Relaxed structures: Li2ZrTeO6

In Li2ZrTeO6, one Te atom in 4 was replaced by V, Se or Nb. All runs used one cell of 40 atoms, in which the atoms and the lattice relaxed.

Li2ZrTeO6 (R3), relaxed in r2SCAN (VASP):
{"group": "R3", "cell": {"a": 5.163, "c": 13.887}, "sites": [["Li", "3a", 0, 0, 0.275], ["Li", "3a", 0, 0, 0.7869], ["O", "9b", 0.0058, 0.375, 0.2368], ["O", "9b", 0.0479, 0.6867, 0.0777], ["Te", "3a", 0, 0, 0.4961], ["Zr", "3a", 0, 0, 0.0006]]}

V substituting for Te in Li2ZrTeO6 (R3), 1 in 4, spin-polarized, relaxed in r2SCAN (VASP):
{"group": "R3", "cell": {"a": 10.288, "c": 13.885}, "sites": [["Li", "3a", 0, 0, 0.2907], ["Li", "3a", 0, 0, 0.7867], ["Li", "9b", 0.0005, 0.4992, 0.2747], ["Li", "9b", 0.1693, 0.3412, 0.1219], ["O", "9b", 0.0084, 0.6528, 0.4109], ["O", "9b", 0.0138, 0.1501, 0.4103], ["O", "9b", 0.0148, 0.1902, 0.7418], ["O", "9b", 0.0179, 0.3511, 0.9003], ["O", "9b", 0.021, 0.8514, 0.902], ["O", "9b", 0.1502, 0.6707, 0.9033], ["O", "9b", 0.16, 0.1417, 0.5688], ["O", "9b", 0.1743, 0.4855, 0.7424], ["Te", "9b", 0.1665, 0.3339, 0.8281], ["V", "3a", 0, 0, 0.511], ["Zr", "3a", 0, 0, 0.0001], ["Zr", "9b", 0.0057, 0.5022, 0.0021]]}

V substituting for Te in Li2ZrTeO6 (R3), 1 in 4, spin-polarized, relaxed in PBEsol (VASP):
{"group": "R3", "cell": {"a": 10.313, "c": 13.857}, "sites": [["Li", "3a", 0, 0, 0.2943], ["Li", "3a", 0, 0, 0.7854], ["Li", "9b", 0.0016, 0.501, 0.2758], ["Li", "9b", 0.1697, 0.3433, 0.1202], ["O", "9b", 0.0006, 0.3162, 0.2343], ["O", "9b", 0.0085, 0.6534, 0.4101], ["O", "9b", 0.0149, 0.1899, 0.7407], ["O", "9b", 0.0165, 0.151, 0.4103], ["O", "9b", 0.0199, 0.8517, 0.9025], ["O", "9b", 0.1497, 0.6698, 0.9042], ["O", "9b", 0.1603, 0.1399, 0.5687], ["O", "9b", 0.1743, 0.4862, 0.742], ["Te", "9b", 0.1666, 0.3339, 0.8283], ["V", "3a", 0, 0, 0.5108], ["Zr", "3a", 0, 0, 0.0001], ["Zr", "9b", 0.006, 0.5017, 0.0019]]}

Se substituting for Te in Li2ZrTeO6 (R3), 1 in 4, relaxed in r2SCAN (VASP):
{"group": "R3", "cell": {"a": 10.264, "c": 13.795}, "sites": [["Li", "3a", 0, 0, 0.2836], ["Li", "3a", 0, 0, 0.7886], ["Li", "9b", 0.0056, 0.5028, 0.2747], ["Li", "9b", 0.1701, 0.8295, 0.1222], ["O", "9b", 0.008, 0.6507, 0.4081], ["O", "9b", 0.0143, 0.1898, 0.7436], ["O", "9b", 0.0155, 0.1486, 0.414], ["O", "9b", 0.0176, 0.8488, 0.9021], ["O", "9b", 0.0214, 0.3499, 0.9048], ["O", "9b", 0.1475, 0.6679, 0.903], ["O", "9b", 0.1573, 0.136, 0.5656], ["O", "9b", 0.1736, 0.4863, 0.7446], ["Se", "3a", 0, 0, 0.4968], ["Te", "9b", 0.1664, 0.8328, 0.8289], ["Zr", "3a", 0, 0, 0.0009], ["Zr", "9b", 0.0012, 0.4996, 0.0011]]}

Se substituting for Te in Li2ZrTeO6 (R3), 1 in 4, relaxed in PBEsol (VASP):
{"group": "R3", "cell": {"a": 10.293, "c": 13.787}, "sites": [["Li", "3a", 0, 0, 0.2857], ["Li", "3a", 0, 0, 0.7867], ["Li", "9b", 0.0057, 0.5034, 0.2723], ["Li", "9b", 0.1704, 0.8287, 0.1207], ["O", "9b", 0.0085, 0.6516, 0.4079], ["O", "9b", 0.0133, 0.1894, 0.7434], ["O", "9b", 0.0171, 0.1496, 0.4142], ["O", "9b", 0.0174, 0.8496, 0.9029], ["O", "9b", 0.0209, 0.3504, 0.9057], ["O", "9b", 0.147, 0.667, 0.9041], ["O", "9b", 0.1582, 0.1357, 0.5666], ["O", "9b", 0.1737, 0.4874, 0.7444], ["Se", "3a", 0, 0, 0.4974], ["Te", "9b", 0.1666, 0.8328, 0.8292], ["Zr", "3a", 0, 0, 0.0009], ["Zr", "9b", 0.001, 0.4994, 0.001]]}

Nb substituting for Te in Li2ZrTeO6 (R3), 1 in 4, spin-polarized, relaxed in r2SCAN (VASP):
{"group": "R3", "cell": {"a": 10.34, "c": 13.95}, "sites": [["Li", "3a", 0, 0, 0.2837], ["Li", "3a", 0, 0, 0.7889], ["Li", "9b", 0.1667, 0.3362, 0.1208], ["Li", "9b", 0.1672, 0.831, 0.61], ["Nb", "3a", 0, 0, 0.5043], ["O", "9b", 0.0012, 0.3167, 0.2329], ["O", "9b", 0.0089, 0.1531, 0.406], ["O", "9b", 0.0097, 0.6529, 0.4128], ["O", "9b", 0.0144, 0.1903, 0.7432], ["O", "9b", 0.0235, 0.8537, 0.9034], ["O", "9b", 0.1526, 0.6732, 0.9042], ["O", "9b", 0.1695, 0.1521, 0.5705], ["O", "9b", 0.1763, 0.4852, 0.7429], ["Te", "9b", 0.1655, 0.3335, 0.8291], ["Zr", "3a", 0, 0, 0.001], ["Zr", "9b", 0.0015, 0.5018, 0.0009]]}

Nb substituting for Te in Li2ZrTeO6 (R3), 1 in 4, spin-polarized, relaxed in PBEsol (VASP):
{"group": "R3", "cell": {"a": 10.363, "c": 13.924}, "sites": [["Li", "3a", 0, 0, 0.2868], ["Li", "3a", 0, 0, 0.7868], ["Li", "9b", 0.1663, 0.8318, 0.6097], ["Li", "9b", 0.1672, 0.3379, 0.1198], ["Nb", "3a", 0, 0, 0.5029], ["O", "9b", 0.0019, 0.3171, 0.2337], ["O", "9b", 0.0098, 0.6539, 0.4124], ["O", "9b", 0.0109, 0.1538, 0.406], ["O", "9b", 0.0144, 0.1902, 0.7424], ["O", "9b", 0.0224, 0.8537, 0.9041], ["O", "9b", 0.1521, 0.6721, 0.9053], ["O", "9b", 0.1697, 0.1501, 0.5706], ["O", "9b", 0.1765, 0.4862, 0.7426], ["Te", "9b", 0.1659, 0.3338, 0.8294], ["Zr", "3a", 0, 0, 0.0008], ["Zr", "9b", 0.0016, 0.5015, 0.0009]]}
